Triclinic BaI4 from first principles

The starting structure is a calculated one from the Open Quantum Materials Database.

The geometry is from r2SCAN (our DFT code, 500 eV cutoff) under symmetry constraints. Values from the hybrid HSE06 (our DFT code) and PBEsol (our DFT code) follow a separate relaxation.

Computing times, on virtual CPUs of a shared AMD EPYC server
Method | k-points | One run
r2SCAN (our DFT code) | 5×3×3 | 82 s on 2 CPUs
r2SCAN (VASP) | 5×3×3 | not given
PBEsol (our DFT code) | 5×3×3 | 75 s on 1 CPU
r2SCAN+D3(BJ)-ATM (our DFT code) | 5×3×3 | 46 s on 2 CPUs
MS1 (VASP) | 5×3×3 | not given
HSE06 (our DFT code) | 5×3×3 | 81 s on 6 CPUs
HISS (our DFT code) | 3×2×2 | 82 s on 2 CPUs
One run is the wall time to compute the 10-atom cell from scratch, at fixed geometry with those k-points, plus any analysis of its bands, orbitals and charges, which differs between methods. Semilocal runs correct the energies, forces and stresses of HISS (our DFT code) for a coarse k-mesh, and a single run's time leaves them out.

Spin-orbit coupling is left out of the properties listed below, though the crystal holds I. The formation energy's elemental references include the I2 molecule.

The crystal is triclinic (P-1). Its primitive cell in POSCAR format:
BaI4
1.0
6.3784 -0.6243 -0.4763
-2.1043 8.6608 0.4309
-1.2062 -2.6729 8.9178
I Ba
8 2
Direct
0.1534 0.8884 0.651
0.8466 0.1116 0.349
0.0768 0.921 0.203
0.9232 0.079 0.797
0.318 0.6573 0.9832
0.6819 0.3427 0.0168
0.3743 0.6648 0.5128
0.6257 0.3352 0.4872
0.2285 0.3475 0.1699
0.7715 0.6525 0.8301

Ba has 8 I at 3.47 to 3.69 Å.

Property | Method and value
Band gap (eV) | r2SCAN gives 1.87, HSE06 gives 2.45, PBEsol gives 1.58
Formation energy (eV/atom) | r2SCAN gives −1.432, HSE06 gives −1.308, PBEsol gives −1.337
Volume per atom (Å³) | r2SCAN gives 48.09, HSE06 gives 49.58, PBEsol gives 44.94
Bulk modulus (GPa) | PBEsol gives 11
Shear modulus (GPa) | PBEsol gives 5
Debye temperature from elasticity (K) | PBEsol gives 98

In r2SCAN the gap is nearly direct; the valence edge is mainly I p; the conduction edge is mainly I p.

At 0 K, PBEsol finds no imaginary vibration at the zone centre.